Relaxed structures: BaAu2Al3

Films of BaAu2Al3 with (110) faces were cut to different thicknesses. Each has the bulk's composition, and bare surfaces. Indices refer to the conventional cell of the ordered crystal (C2/m). The in-plane lattice was held at the bulk's, and all atoms relaxed.

BaAu2Al3 (C2/m), relaxed in PBEsol (GPAW):
{"group": "C2/m", "cell": {"a": 16.163, "b": 4.353, "c": 8.191, "beta": 113.39}, "sites": [["Al", "4i", 0.0228, 0, 0.3518], ["Al", "4i", 0.1013, 0.5, 0.684], ["Al", "4i", 0.1814, 0.5, 0.4369], ["Au", "4i", 0.0192, 0.5, 0.1861], ["Au", "4i", 0.1743, 0, 0.6252], ["Ba", "4i", 0.1531, 0, 0.0763]]}

The (110) surface of BaAu2Al3 (C2/m), 4.2 Å film, relaxed in r2SCAN (VASP):
12
Lattice="8.2181 -0.0249 0 -3.2458 7.8059 0 0 0 16.9882" pbc="T T F"
Ba -1.467 5.407 6.761
Al 2.102 6.944 7.273
Au 7.049 1.029 7.846
Al 4.67 1.682 7.776
Al 0.792 2.603 8.189
Au 3.861 3.996 8.321
Au 1.108 5.021 8.667
Al 4.176 6.414 8.8
Au 1.166 0.182 9.142
Al 0.298 7.335 9.212
Al 2.866 2.073 9.716
Ba 6.436 3.611 10.227

The (110) surface of BaAu2Al3 (C2/m), 4.2 Å film, relaxed in PBEsol (GPAW):
12
Lattice="8.1904 0.0012 0 -3.2103 7.7295 0 0 0 16.9882" pbc="T T F"
Ba -1.447 5.534 6.843
Al 2.154 6.782 7.313
Al 4.621 1.655 7.714
Au 7.015 0.983 7.804
Al 0.771 2.574 8.043
Au 3.868 4.024 8.237
Au 1.113 4.933 8.751
Al 4.21 6.383 8.946
Au 1.175 0.244 9.184
Al 0.36 7.301 9.274
Al 2.827 2.175 9.675
Ba 6.428 3.422 10.145

The (110) surface of BaAu2Al3 (C2/m), 8.4 Å film, relaxed in r2SCAN (VASP):
24
Lattice="8.2181 -0.0249 0 -3.2458 7.8059 0 0 0 21.1665" pbc="T T F"
Al 1.902 7.507 6.784
Ba 5.341 5.757 7.006
Au 1.051 5.272 7.403
Al 2.322 3.181 7.827
Al 4.637 1.853 8.265
Au 6.857 0.359 8.568
Au 1.407 0.922 8.577
Al 0.095 7.135 8.981
Al 2.566 5.921 9.381
Au 4.087 3.951 9.728
Ba -0.517 3.43 9.83
Al 2.851 1.778 10.499
Al 5.36 0.67 10.668
Ba -2.736 6.849 11.337
Au 0.877 6.303 11.438
Al 2.399 4.333 11.785
Al 4.87 3.119 12.185
Au 6.804 1.526 12.589
Au 1.354 2.09 12.599
Al 3.574 0.595 12.901
Al 2.643 7.073 13.339
Au 3.913 4.982 13.763
Ba -0.376 4.497 14.161
Al 3.063 2.747 14.382

The (110) surface of BaAu2Al3 (C2/m), 8.4 Å film, relaxed in PBEsol (GPAW):
24
Lattice="8.1904 0.0012 0 -3.2103 7.7295 0 0 0 21.1665" pbc="T T F"
Al 1.957 7.37 6.721
Ba 5.313 5.608 7.04
Au 1.059 5.163 7.39
Al 2.349 3.078 7.807
Al 4.708 1.857 8.193
Au 6.819 0.33 8.558
Au 1.342 0.86 8.557
Al 0.083 7.032 8.897
Al 2.595 5.812 9.367
Ba -0.472 3.396 9.839
Au 4.125 3.828 9.799
Al 2.798 1.692 10.487
Al 5.393 0.761 10.679
Ba -2.738 6.786 11.327
Au 0.855 6.355 11.367
Al 2.386 4.37 11.8
Al 4.897 3.151 12.269
Au 6.849 1.593 12.609
Au 1.372 2.124 12.609
Al 3.483 0.597 12.973
Al 2.632 7.105 13.36
Au 3.922 5.02 13.776
Ba -0.333 4.575 14.127
Al 3.023 2.813 14.446

The (110) surface of BaAu2Al3 (C2/m), 12.5 Å film, relaxed in r2SCAN (VASP):
36
Lattice="8.2181 -0.0249 0 -3.2458 7.8059 0 0 0 25.3448" pbc="T T F"
Al 1.914 7.413 6.73
Ba 5.37 5.668 6.989
Au 1.023 5.204 7.384
Al 2.353 3.13 7.756
Al 4.638 1.843 8.204
Au 6.841 0.332 8.497
Au 1.4 0.891 8.537
Al 0.088 7.105 8.922
Al 2.59 5.876 9.331
Au 4.091 3.882 9.778
Ba -0.452 3.432 9.879
Al 2.832 1.707 10.502
Al 5.47 0.83 10.661
Au 0.962 6.507 11.349
Ba -2.819 6.893 11.272
Al 2.443 4.495 11.878
Al 4.832 3.158 12.265
Au 1.451 2.183 12.588
Au 6.755 1.502 12.757
Al 3.375 0.526 13.08
Al 2.518 6.995 13.466
Au 3.999 4.984 13.995
Ba -0.438 4.622 14.073
Al 2.737 2.855 14.684
Al 5.375 1.978 14.842
Ba 0.44 0.277 15.465
Au 0.87 7.608 15.567
Al 2.371 5.614 16.014
Al 4.874 4.385 16.423
Au 6.807 2.793 16.807
Au 1.366 3.353 16.848
Al 3.569 1.842 17.141
Al 5.854 0.555 17.589
Au 3.938 6.287 17.961
Ba -0.409 5.823 18.356
Al 3.047 4.077 18.615

The (110) surface of BaAu2Al3 (C2/m), 12.5 Å film, relaxed in PBEsol (GPAW):
36
Lattice="8.1904 0.0012 0 -3.2103 7.7295 0 0 0 25.3448" pbc="T T F"
Al 1.982 7.279 6.677
Ba 5.365 5.545 7.034
Au 1 5.111 7.376
Al 2.383 3.068 7.761
Al 4.693 1.822 8.149
Au 6.823 0.306 8.486
Au 1.365 0.847 8.513
Al 0.081 6.994 8.888
Al 2.611 5.778 9.33
Au 4.128 3.782 9.808
Ba -0.416 3.388 9.887
Al 2.795 1.645 10.504
Al 5.485 0.867 10.665
Au 0.969 6.467 11.323
Ba -2.811 6.801 11.258
Al 2.435 4.436 11.897
Al 4.934 3.251 12.254
Au 1.408 2.136 12.585
Au 6.783 1.543 12.76
Al 3.257 0.429 13.091
Al 2.546 6.973 13.448
Au 4.012 4.942 14.022
Ba -0.399 4.607 14.087
Al 2.706 2.813 14.679
Al 5.396 2.034 14.84
Ba 0.416 0.29 15.457
Au 0.853 7.627 15.537
Al 2.37 5.631 16.014
Al 4.899 4.414 16.456
Au 6.826 2.832 16.832
Au 1.368 3.373 16.859
Al 3.498 1.857 17.196
Al 5.808 0.612 17.584
Au 3.981 6.297 17.969
Ba -0.385 5.864 18.311
Al 2.999 4.129 18.668
